Relaxed structures: LiPt6Pd

In LiPt6Pd, one Li atom in 4 was replaced by Ga or Cd. All runs used one cell of 32 atoms, in which the atoms and the lattice relaxed.

Ga substituting for Li in LiPt6Pd (P4/mmm), 1 in 4, relaxed in PBE (VASP):
{"group": "I4/mmm", "cell": {"a": 7.847, "c": 15.695}, "sites": [["Ga", "2a", 0, 0, 0], ["Li", "2b", 0, 0, 0.5], ["Li", "4c", 0, 0.5, 0], ["Pd", "4d", 0, 0.5, 0.25], ["Pd", "4e", 0, 0, 0.2499], ["Pt", "8f", 0.25, 0.25, 0.25], ["Pt", "8h", 0.2466, 0.2466, 0.5], ["Pt", "16n", 0, 0.2492, 0.3784], ["Pt", "16n", 0, 0.2511, 0.121]]}

Cd substituting for Li in LiPt6Pd (P4/mmm), 1 in 4, relaxed in PBE (VASP):
{"group": "I4/mmm", "cell": {"a": 7.869, "c": 15.773}, "sites": [["Cd", "2a", 0, 0, 0], ["Li", "2b", 0, 0, 0.5], ["Li", "4c", 0, 0.5, 0], ["Pd", "4d", 0, 0.5, 0.25], ["Pd", "4e", 0, 0, 0.2488], ["Pt", "8f", 0.25, 0.25, 0.25], ["Pt", "8h", 0.2443, 0.2443, 0.5], ["Pt", "16n", 0, 0.2479, 0.3781], ["Pt", "16n", 0, 0.2562, 0.1233]]}
